Trigonal HfZr3V2Re6 from first principles

This crystal was built from Hf2VRe3 (P63/mmc; itself made from Zr2VRe3 by substitution) by replacing 75% of the Hf by Zr in an ordered pattern.

How was it computed?
Structure relaxed by PBE in the program Quantum ESPRESSO. Relaxed separately: the machine-learned potential SevenNet-l3i5.

Computing times, on virtual CPUs of a shared server
Method | k-points | One run
PBE (Quantum ESPRESSO) | 7×7×4 | 3.6 min on 8 CPUs
TPSS (VASP) | 7×7×4 | not given
SevenNet-l3i5 | n/a | under 1 s on 1 CPU
One run is the wall time to compute the 12-atom cell from scratch, at fixed geometry with those k-points, plus any analysis of its bands, orbitals and charges, which differs between methods.

The density of states is a broadened average over interpolated bands, and can be 20% or more from the value at the Fermi level itself.

Where are the atoms?
The crystal is trigonal (P3m1). Its primitive cell in fractional coordinates:
a, b, c = 5.306, 5.306, 8.486 Å; α, β, γ = 90°, 90°, 120°
V 0 0 0.0001
V 0 0 0.4998
Zr 0.6667 0.3333 0.9372
Zr 0.3333 0.6667 0.0624
Zr 0.3333 0.6667 0.4379
Hf 0.6667 0.3333 0.5623
Re 0.169 0.3381 0.7494
Re 0.6619 0.831 0.7494
Re 0.169 0.831 0.7494
Re 0.8308 0.6617 0.2508
Re 0.3383 0.1692 0.2508
Re 0.8308 0.1692 0.2508

What does the calculation predict?
Formation energy (eV/atom): PBE gives −0.391, SevenNet-l3i5 gives −0.391
Volume per atom (Å³): PBE gives 17.24, SevenNet-l3i5 gives 17.35
Bulk modulus (GPa): SevenNet-l3i5 gives 234
Density of states within 0.4 eV of E_F (states/eV per atom): PBE gives 0.81

It has no band gap in PBE, and the states at the Fermi level are mainly Re d and V d.

What is known of its stability?
At 0 K, SevenNet-l3i5 finds no imaginary vibration in a supercell of 48 atoms.